Crystal record: W3MoN4 (Pmn21)

The starting structure is that of WN (P-6m2), with 1/4 of the W replaced by Mo in one ordered arrangement.

Method
The DFT code relaxed the cell in LDA, with the DFT code's soft PAW datasets, plane waves to 420 eV, Gaussian smearing of 0.1 eV. A copy was also relaxed with the machine-learned potential PET-OMat-S and r2SCAN.

Computing times, on virtual CPUs of a shared Intel Xeon (Granite Rapids) server
Method | k-points | One run
LDA | 6×6×7 | 3.8 min on 1 CPU
r2SCAN | 6×6×7 | 1.9 min on 4 CPUs
PET-OMat-S | n/a | under 1 s on 1 CPU
One run is the wall time to compute the 16-atom cell from scratch, at fixed geometry with those k-points, plus any analysis of its bands, orbitals and charges, which differs between methods.

The density of states is a broadened average over interpolated bands, and can be 20% or more from the value at the Fermi level itself.

Properties
Method | Formation energy (eV/atom) | Volume per atom (Å³) | Bulk modulus (GPa) | Density of states within 0.4 eV of E_F (states/eV per atom)
LDA | −0.556 | 9.86 | n/a | 0.50
PET-OMat-S | −0.264 | 10.31 | 357 | n/a
r2SCAN | −0.231 | 10.16 | n/a | 0.51

It has no band gap in LDA, and the states at the Fermi level are mainly W d and Mo d.

Stability
At 0 K, PET-OMat-S finds no imaginary vibration in a supercell of 32 atoms.

Structure
The crystal is orthorhombic (Pmn21). Its primitive cell in POSCAR format:
W3MoN4
1.0
5.6847 0 0
0 5.6583 0
0 0 4.9021
N Mo W
8 2 6
Direct
0.75 0.373 0.8349
0.25 0.373 0.8349
0.7551 0.8768 0.8317
0.2449 0.8768 0.8317
0.7449 0.1232 0.3317
0.2551 0.1232 0.3317
0.75 0.627 0.3349
0.25 0.627 0.3349
0.5 0.6253 0.0009
0 0.3747 0.5009
0 0.6241 0.001
0 0.1259 0.9986
0.5 0.1243 0.9996
0.5 0.3759 0.501
0 0.8757 0.4996
0.5 0.8741 0.4986